Crystal record: W3Co3Pt2 (Pmm2)

This crystal was built from Mo3Co3Pt2 (Pmm2; itself made from Mo3Al by substitution) by replacing Mo by W.

We optimised the atoms and lattice with plane-wave PBEsol in our DFT code, keeping the symmetry. We then ran the hybrid HSE06 (our DFT code) and r2SCAN-L (VASP) on the result. For comparison we relaxed it with the machine-learned potential MACE-MPA-0.

Computing times, on virtual CPUs of a shared AMD EPYC server
Method | k-points | One run
PBEsol (our DFT code) | 7×7×7 | 2.2 min on 1 CPU
r2SCAN-L (VASP) | 7×7×7 | not given
r2SCAN (our DFT code) | 7×7×7 | 98 s on 1 CPU
HSE06 (our DFT code) | 6×6×6 | 2.2 min on 8 CPUs
MACE-MPA-0 | n/a | under 1 s on 1 CPU
PBEsol+DMFT (w2dynamics) | 8×8×8 | not given
One run is the wall time to compute the 8-atom cell from scratch, at fixed geometry with those k-points, plus any analysis of its bands, orbitals and charges, which differs between methods. DMFT's k-points and times are for primitive cells, which can have fewer atoms, and one run covers its bands and all the iterations of its loop.

A machine-learned potential finds that this structure, once disturbed, distorts and gains at least 22 meV per atom. HSE06 tends to make a metal's bands too wide and its moments too large, so a GGA is often nearer to measurement. r2SCAN-L is an orbital-free form of r2SCAN, which takes the density's Laplacian in place of the kinetic energy density. The density of states is a broadened average over interpolated bands, and can be 20% or more from the value at the Fermi level itself. The spins were started parallel, and another order may lie lower. The k-mesh alone can make changes of about 3% in the density of states, so its trend here is hardly resolved.

Property | Method and value
Formation energy (eV/atom) | PBEsol gives 0.093, MACE-MPA-0 gives 0.097
Spin moment per atom (μB) | PBEsol gives 0.53, HSE06 gives 0.79, r2SCAN-L gives 0.59
Volume per atom (Å³) | PBEsol gives 13.83, MACE-MPA-0 gives 14.24
Density of states at E_F (states/eV per atom) | PBEsol gives 1.01, HSE06 gives 0.47, r2SCAN-L gives 0.76

It has no band gap in PBEsol, and the states at the Fermi level are mainly Co d and W d. It has none in HSE06 either. Dynamical mean-field theory (PBEsol+DMFT in w2dynamics; U = 7.3 eV and J = 0.88 eV on Co d) describes the paramagnet at 600 K. Such results depend on U and J. The paramagnet is a Fermi liquid. It has a mass enhancement of 2.0 and unscreened d moments of up to 0.9 μB.

At 0 K, MACE-MPA-0 finds it unstable against strain. In PBEsol it is unstable against its elements.

The crystal is orthorhombic (Pmm2). Its primitive cell in POSCAR format:
W3Co3Pt2
1.0
4.7286 0 0
0 4.9055 0
0 0 4.771
Co W Pt
3 3 2
Direct
0 0.5 0.7528
0.7492 0 0.5051
0.2508 0 0.5051
0 0.5 0.2541
0.5 0.2506 0.9879
0.5 0.7494 0.9879
0 0 0.002
0.5 0.5 0.5051